Relaxed structures: ErAu4

Films of ErAu4 with (110) faces were cut to different thicknesses. Each has the bulk's composition, and bare surfaces. The in-plane lattice was held at the bulk's, and all atoms relaxed.

The (110) surface of ErAu4 (I4/m), 4.7 Å film, spin-polarized, relaxed in PBEsol (VASP):
5
Lattice="5.141 -0.0017 0 -1.7051 3.8258 0 0 0 16.7481" pbc="T T F"
Au 1.313 0.585 6.825
Au 2.151 3.252 6.813
Er -0.853 1.913 8.374
Au 1.284 0.572 9.936
Au 2.123 3.239 9.923

The (110) surface of ErAu4 (I4/m), 9.4 Å film, spin-polarized, relaxed in PBEsol (VASP):
10
Lattice="5.141 -0.0017 0 -1.7051 3.8258 0 0 0 21.4459" pbc="T T F"
Au 0.958 0.427 6.619
Au 1.761 3.078 7.359
Er 4.258 1.898 8.285
Au 1.705 0.76 9.397
Au 2.569 3.438 10.273
Au 0.014 2.299 11.173
Au 2.583 1.151 12.049
Er 0.031 0.014 13.161
Au 0.822 2.659 14.087
Au 3.33 1.484 14.827

The (110) surface of ErAu4 (I4/m), 9.4 Å film, spin-polarized, relaxed in r2SCAN (our DFT code):
10
Lattice="5.1994 -0.0021 0 -1.7248 3.8701 0 0 0 21.4459" pbc="T T F"
Au 0.888 0.396 6.573
Au 1.772 3.109 7.297
Er 4.308 1.92 8.27
Au 1.734 0.773 9.377
Au 2.609 3.482 10.258
Au 0.003 2.321 11.188
Au 2.603 1.16 12.069
Er 0.029 0.013 13.176
Au 0.84 2.694 14.149
Au 3.449 1.537 14.873
